Relaxed structures: YPd3Al2

One point defect at a time was put into YPd3Al2: Al vacancy; Pd vacancy (4-fold site); C interstitial. The perfect cell has 36 atoms. Its lattice was held, and the atoms relaxed.

A neutral Al vacancy in YPd3Al2 (P63/mmc), 36-atom cell, relaxed in r2SCAN:
{"group": "P31m", "cell": {"a": 7.503, "c": 12.668}, "sites": [["Al", "1a", 0, 0, 0.9228], ["Al", "2b", "1/3", "2/3", 0.5727], ["Al", "2b", "1/3", "2/3", 0.927], ["Al", "3c", 0, 0.6646, 0.0721], ["Al", "3c", 0, 0.6653, 0.4295], ["Pd", "1a", 0, 0, 0.1209], ["Pd", "1a", 0, 0, 0.391], ["Pd", "2b", "1/3", "2/3", 0.128], ["Pd", "2b", "1/3", "2/3", 0.3723], ["Pd", "3c", 0, 0.3336, 0.4994], ["Pd", "3c", 0, 0.3339, 0.9992], ["Pd", "3c", 0, 0.6666, 0.8714], ["Pd", "3c", 0, 0.6672, 0.6272], ["Y", "3c", 0, 0.3255, 0.2514], ["Y", "3c", 0, 0.3332, 0.7462]]}

A neutral Al vacancy in YPd3Al2 (P63/mmc), 36-atom cell, relaxed in PBEsol:
{"group": "P31m", "cell": {"a": 7.48, "c": 12.487}, "sites": [["Al", "1a", 0, 0, 0.9218], ["Al", "2b", "1/3", "2/3", 0.5756], ["Al", "2b", "1/3", "2/3", 0.9243], ["Al", "3c", 0, 0.6648, 0.0746], ["Al", "3c", 0, 0.6662, 0.427], ["Pd", "1a", 0, 0, 0.1232], ["Pd", "1a", 0, 0, 0.3899], ["Pd", "2b", "1/3", "2/3", 0.1283], ["Pd", "2b", "1/3", "2/3", 0.3723], ["Pd", "3c", 0, 0.3336, 0.9993], ["Pd", "3c", 0, 0.3341, 0.4997], ["Pd", "3c", 0, 0.6665, 0.8709], ["Pd", "3c", 0, 0.6688, 0.6272], ["Y", "3c", 0, 0.3265, 0.2515], ["Y", "3c", 0, 0.3326, 0.746]]}

A neutral Pd vacancy (4-fold site) in YPd3Al2 (P63/mmc), 36-atom cell, relaxed in r2SCAN:
{"group": "P31m", "cell": {"a": 7.503, "c": 12.668}, "sites": [["Al", "1a", 0, 0, 0.5784], ["Al", "1a", 0, 0, 0.946], ["Al", "2b", "1/3", "2/3", 0.5713], ["Al", "2b", "1/3", "2/3", 0.9263], ["Al", "3c", 0, 0.6623, 0.0693], ["Al", "3c", 0, 0.6654, 0.4246], ["Pd", "1a", 0, 0, 0.3792], ["Pd", "2b", "1/3", "2/3", 0.1269], ["Pd", "2b", "1/3", "2/3", 0.371], ["Pd", "3c", 0, 0.3304, 0.0011], ["Pd", "3c", 0, 0.3348, 0.5004], ["Pd", "3c", 0, 0.6673, 0.6257], ["Pd", "3c", 0, 0.6698, 0.8722], ["Y", "3c", 0, 0.3277, 0.249], ["Y", "3c", 0, 0.334, 0.7505]]}

A neutral Pd vacancy (4-fold site) in YPd3Al2 (P63/mmc), 36-atom cell, relaxed in PBEsol:
{"group": "P31m", "cell": {"a": 7.48, "c": 12.487}, "sites": [["Al", "1a", 0, 0, 0.5813], ["Al", "1a", 0, 0, 0.9433], ["Al", "2b", "1/3", "2/3", 0.5737], ["Al", "2b", "1/3", "2/3", 0.9237], ["Al", "3c", 0, 0.6647, 0.0726], ["Al", "3c", 0, 0.665, 0.4222], ["Pd", "1a", 0, 0, 0.3798], ["Pd", "2b", "1/3", "2/3", 0.1273], ["Pd", "2b", "1/3", "2/3", 0.3702], ["Pd", "3c", 0, 0.3319, 0.0007], ["Pd", "3c", 0, 0.3348, 0.5001], ["Pd", "3c", 0, 0.6671, 0.6262], ["Pd", "3c", 0, 0.6705, 0.8721], ["Y", "3c", 0, 0.3266, 0.2487], ["Y", "3c", 0, 0.334, 0.7505]]}

A neutral C interstitial in YPd3Al2 (P63/mmc), 36-atom cell, relaxed in r2SCAN:
{"group": "Amm2", "cell": {"a": 12.668, "b": 12.995, "c": 7.503}, "sites": [["Al", "4c", 0.1833, 0, 0.3324], ["Al", "4c", 0.3438, 0, 0.0136], ["Al", "8f", 0.1689, 0.1685, 0.8294], ["Al", "8f", 0.3196, 0.1655, 0.496], ["C", "2b", 0.5, 0, 0.117], ["Pd", "4c", 0.1356, 0, 0.9952], ["Pd", "4c", 0.2501, 0, 0.6626], ["Pd", "4c", 0.3863, 0, 0.3501], ["Pd", "8f", 0.1195, 0.1662, 0.4977], ["Pd", "8f", 0.2477, 0.1654, 0.1642], ["Pd", "8f", 0.3638, 0.1678, 0.829], ["Y", "2a", 0, 0, 0.6677], ["Y", "2b", 0.5, 0, 0.6917], ["Y", "4d", 0, 0.1596, 0.1614], ["Y", "4e", 0.5, 0.1783, 0.1532]]}

A neutral C interstitial in YPd3Al2 (P63/mmc), 36-atom cell, relaxed in PBEsol:
{"group": "Amm2", "cell": {"a": 12.487, "b": 12.955, "c": 7.48}, "sites": [["Al", "4c", 0.18, 0, 0.3322], ["Al", "4c", 0.3435, 0, 0.0114], ["Al", "8f", 0.1669, 0.1682, 0.8296], ["Al", "8f", 0.322, 0.1657, 0.496], ["C", "2b", 0.5, 0, 0.1234], ["Pd", "4c", 0.1335, 0, 0.9955], ["Pd", "4c", 0.25, 0, 0.6626], ["Pd", "4c", 0.3858, 0, 0.3484], ["Pd", "8f", 0.1193, 0.1662, 0.4977], ["Pd", "8f", 0.2479, 0.1656, 0.1643], ["Pd", "8f", 0.3653, 0.1674, 0.8291], ["Y", "2a", 0, 0, 0.6672], ["Y", "2b", 0.5, 0, 0.6885], ["Y", "4d", 0, 0.1603, 0.1618], ["Y", "4e", 0.5, 0.1785, 0.1543]]}
